Relaxed structures: HgZnSSe

One point defect at a time was put into HgZnSSe: Zn vacancy (next to 4 S); Hg vacancy (site 2 of 4). The perfect cell has 48 atoms. Its lattice was held, and the atoms relaxed.

HgZnSSe (R3m), relaxed in PBEsol:
{"group": "R3m", "cell": {"a": 4.047, "c": 80.412}, "sites": [["Hg", "3a", 0, 0, 0.1226], ["Hg", "3a", 0, 0, 0.2464], ["Hg", "3a", 0, 0, 0.3763], ["Hg", "3a", 0, 0, 0.6269], ["S", "3a", 0, 0, 0.0915], ["S", "3a", 0, 0, 0.2152], ["S", "3a", 0, 0, 0.7216], ["S", "3a", 0, 0, 0.972], ["Se", "3a", 0, 0, 0.3437], ["Se", "3a", 0, 0, 0.4704], ["Se", "3a", 0, 0, 0.5943], ["Se", "3a", 0, 0, 0.8436], ["Zn", "3a", 0, 0, 0.0007], ["Zn", "3a", 0, 0, 0.5006], ["Zn", "3a", 0, 0, 0.7503], ["Zn", "3a", 0, 0, 0.874]]}

A neutral Zn vacancy (next to 4 S) in HgZnSSe (R3m), 48-atom cell, spin-polarized, relaxed in PBEsol:
47
Lattice="-6.0702 -3.5046 0 6.0702 -3.5046 0 2.0234 1.1682 26.8041" pbc="T T T"
S -2.017 -3.501 2.219
S 2.024 -3.512 2.219
S 6.064 -3.501 2.219
Hg 2.024 -1.168 3.124
Hg 0 -4.673 3.159
Hg -2.023 -1.168 3.159
Se -0.003 -4.672 5.804
Se -2.024 -1.171 5.804
Se 2.025 -1.167 5.783
Hg -4.051 -2.343 6.987
Hg 0.01 -2.331 6.987
Hg 4.039 -2.336 6.987
S 2.021 -5.841 9.499
S 0.001 -2.336 9.499
S 4.045 -2.339 9.499
Zn -2.024 -3.505 10.149
Zn 2.022 -3.505 10.163
Zn -0.001 -0.001 10.163
Se -2.024 -3.505 12.587
Se 2.023 -3.505 12.607
Se -0.001 0 12.607
Zn -0.007 -4.67 13.407
Zn -2.024 -1.175 13.407
Zn 2.029 -1.165 13.407
Se -0.031 -4.654 15.83
Se -2.023 -1.204 15.83
Se 2.056 -1.149 15.83
Hg 1.999 -5.825 17.116
Hg 4.048 -2.366 17.116
Hg 0.027 -2.321 17.116
S 1.884 -5.761 19.516
S 4.047 -2.498 19.516
S 0.14 -2.255 19.516
Zn 2.023 -3.505 20.101
Zn 0 0 20.101
S -2.022 -3.504 22.095
S 2.024 -3.504 22.455
S 0.001 0.001 22.455
Hg -0.127 -4.599 23.229
Hg -2.023 -1.315 23.229
Hg 2.152 -1.094 23.228
Se -0.005 -4.67 25.919
Se -2.023 -1.174 25.919
Se 2.029 -1.165 25.919
Zn 2.022 -5.84 26.682
Zn 0.002 -2.335 26.682
Zn 4.047 -2.338 26.682

A neutral Hg vacancy (site 2 of 4) in HgZnSSe (R3m), 48-atom cell, relaxed in PBEsol:
47
Lattice="-6.0702 -3.5046 0 6.0702 -3.5046 0 2.0234 1.1682 26.8041" pbc="T T T"
Zn -2.011 -3.511 0.084
Zn 2.024 -3.491 0.084
Zn -0.01 -0.006 0.085
S -2.014 -3.508 2.385
S 2.025 -3.495 2.385
S -0.007 -0.004 2.385
Hg -0.026 -4.657 3.443
Hg -1.996 -1.152 3.444
Hg 2.024 -1.198 3.443
Se 0.348 -4.872 6
Se -2.369 -1.368 6.001
Se 2.024 -0.767 6
Hg 0.001 -2.336 6.704
Hg 4.048 -2.336 6.704
S -4.048 -2.337 9.328
S -0.001 -2.337 9.36
S 4.046 -2.337 9.36
Zn 2.022 -3.562 9.927
Zn -2.074 -3.477 9.927
Zn 0.048 0.028 9.928
Se -2.021 -3.507 12.46
Se 2.022 -3.502 12.46
Se -0.004 -0.002 12.46
Zn 0.002 -4.675 13.22
Zn -2.028 -1.171 13.22
Zn 2.022 -1.165 13.22
Se 0 -4.674 15.705
Se -2.025 -1.169 15.706
Se 2.023 -1.168 15.705
Hg -4.048 -2.337 16.912
Hg 0 -2.337 16.908
Hg 4.046 -2.336 16.908
S -4.048 -2.337 19.424
S 0.001 -2.337 19.422
S 4.047 -2.335 19.422
Zn -2.023 -3.503 20.109
Zn 2.025 -3.505 20.109
Zn -0.003 -0.002 20.109
S -2.023 -3.498 22.421
S 2.029 -3.507 22.421
S -0.005 -0.003 22.421
Hg 0.001 -4.673 23.425
Hg 2.024 -1.168 23.425
Hg -2.023 -1.168 23.459
Se 0.001 -4.672 26.049
Se 2.024 -1.168 26.049
Se -2.023 -1.168 26.08
